Relaxed structures: Na3GaP2O8

In Na3GaP2O8, every Na atom was replaced by Li, K, Rb or Ag. Each began in the structure of Na3GaP2O8, and the atoms and the lattice relaxed within its symmetry.

Li3GaP2O8 (C2/m), relaxed in PBEsol:
{"group": "C2/m", "cell": {"a": 8.049, "b": 5.32, "c": 6.188, "beta": 90.5}, "sites": [["Ga", "2c", 0, 0, 0.5], ["Li", "2a", 0, 0, 0], ["Li", "4i", 0.1748, 0.5, 0.2251], ["O", "4i", 0.2401, 0, 0.4708], ["O", "4i", 0.2451, 0, 0.0632], ["O", "8j", 0.0304, 0.266, 0.7286], ["P", "4i", 0.1501, 0.5, 0.7339]]}

K3GaP2O8 (C2/m), relaxed in PBEsol:
{"group": "C2/m", "cell": {"a": 8.962, "b": 5.281, "c": 7.744, "beta": 90.24}, "sites": [["Ga", "2c", 0, 0, 0.5], ["K", "2a", 0, 0, 0], ["K", "4i", 0.1925, 0.5, 0.771], ["O", "4i", 0.2058, 0.5, 0.1116], ["O", "4i", 0.214, 0, 0.5743], ["O", "8j", 0.053, 0.2592, 0.3251], ["P", "4i", 0.1531, 0.5, 0.2991]]}

Rb3GaP2O8 (C2/m), relaxed in PBEsol:
{"group": "C2/m", "cell": {"a": 9.229, "b": 5.301, "c": 8.064, "beta": 90.15}, "sites": [["Ga", "2c", 0, 0, 0.5], ["O", "4i", 0.19, 0.5, 0.1196], ["O", "4i", 0.2066, 0, 0.5887], ["O", "8j", 0.0602, 0.2591, 0.3389], ["P", "4i", 0.1543, 0.5, 0.3055], ["Rb", "2a", 0, 0, 0], ["Rb", "4i", 0.1863, 0.5, 0.7737]]}

Ag3GaP2O8 (C2/m), unstable to distortion according to a learned potential, relaxed in PBEsol:
{"group": "C2/m", "cell": {"a": 8.468, "b": 5.272, "c": 7.425, "beta": 95.9}, "sites": [["Ag", "2a", 0, 0, 0], ["Ag", "4i", 0.1334, 0.5, 0.1432], ["Ga", "2c", 0, 0, 0.5], ["O", "4i", 0.2204, 0, 0.4487], ["O", "4i", 0.243, 0, 0.1086], ["O", "8j", 0.0556, 0.2625, 0.6869], ["P", "4i", 0.1667, 0.5, 0.6972]]}

Ag3GaP2O8 (C2/m), held on the lattice of Na3GaP2O8, relaxed in r2SCAN:
{"group": "C2/m", "cell": {"a": 8.367, "b": 5.284, "c": 6.99, "beta": 90.63}, "sites": [["Ag", "2a", 0, 0, 0], ["Ag", "4i", 0.1895, 0.5, 0.192], ["Ga", "2c", 0, 0, 0.5], ["O", "4i", 0.2313, 0, 0.4685], ["O", "4i", 0.2451, 0.5, 0.8845], ["O", "8j", 0.0405, 0.2648, 0.6911], ["P", "4i", 0.1522, 0.5, 0.6972]]}

Ag3GaP2O8 (C2/m), held on the lattice of Na3GaP2O8, relaxed in PBEsol:
{"group": "C2/m", "cell": {"a": 8.407, "b": 5.293, "c": 7.015, "beta": 90.78}, "sites": [["Ag", "2a", 0, 0, 0], ["Ag", "4i", 0.1869, 0.5, 0.1894], ["Ga", "2c", 0, 0, 0.5], ["O", "4i", 0.2315, 0, 0.4701], ["O", "4i", 0.2479, 0.5, 0.8856], ["O", "8j", 0.0406, 0.2644, 0.6927], ["P", "4i", 0.1536, 0.5, 0.6977]]}
